Computed properties of IrNi3Si4 (Pmc21)

IrNi3Si4 was derived from PtNi3Si4 (Pmc21; itself made from NiSi by substitution) by replacing Pt by Ir.

Structure relaxed by PBE in a DFT program. Relaxed separately: the machine-learned potential SevenNet-l3i5 and r2SCAN.

Computing times, on virtual CPUs of a shared Intel Xeon (Granite Rapids) server
Method | k-points | One run
PBE | 9×3×6 | 2.2 min on 2 CPUs
r2SCAN | 9×3×6 | 91 s on 2 CPUs
SevenNet-l3i5 | n/a | 1.1 s on 1 CPU
One run is the wall time to compute the 16-atom cell from scratch, at fixed geometry with those k-points, plus any analysis of its bands, orbitals and charges, which differs between methods.

The density of states is a broadened average over interpolated bands, and can be 20% or more from the value at the Fermi level itself. The properties listed below are for a state with no moment on Ni. The k-mesh alone can make changes of about 3% in the density of states, so its trend here is hardly resolved.

The crystal is orthorhombic (Pmc21). Its primitive cell in extended XYZ format, in Å:
16
Lattice="-3.3849 0 0 0 11.6047 0 0 0 -5.2488" pbc="T T T"
Si 0 10.663 -4.291
Si -1.692 9.748 -0.961
Si 0 0.941 -1.667
Si -1.692 7.692 -3.544
Si 0 4.852 -4.319
Si -1.692 3.913 -0.919
Si 0 6.753 -1.694
Si -1.692 1.856 -3.585
Ni -1.692 11.26 -2.67
Ni 0 9.069 -2.594
Ni -1.692 0.345 -0.045
Ni -1.692 5.513 -2.645
Ni -1.692 6.092 -0.02
Ni 0 2.535 -5.219
Ir 0 8.358 -5.221
Ir 0 3.246 -2.596

Property | Method and value
Formation energy (eV/atom) | PBE gives −0.552, SevenNet-l3i5 gives −0.559, r2SCAN gives −0.543
Volume per atom (Å³) | PBE gives 12.89, SevenNet-l3i5 gives 12.90, r2SCAN gives 12.59
Bulk modulus (GPa) | SevenNet-l3i5 gives 173
Density of states within 0.4 eV of E_F (states/eV per atom) | PBE gives 0.30, r2SCAN gives 0.27

It has no band gap in PBE. The tight-binding model GFN1-xTB disagrees on the volume per atom, giving 14.25 Å³.

At 0 K, SevenNet-l3i5 finds it unstable, with imaginary vibration in a supercell of 64 atoms (down to 34i cm⁻¹).